Relaxed structures: CrNbN2

In CrNbN2, every Cr atom was replaced by Al or Ru. Each began in the structure of CrNbN2, and the atoms and the lattice relaxed within its symmetry.

RuNbN2 (R-3m), held on the lattice of CrNbN2, relaxed in LDA (VASP):
{"group": "R-3m", "cell": {"a": 3.029, "c": 13.888}, "sites": [["N", "6c", 0, 0, 0.2554], ["Nb", "3b", 0, 0, 0.5], ["Ru", "3a", 0, 0, 0]]}
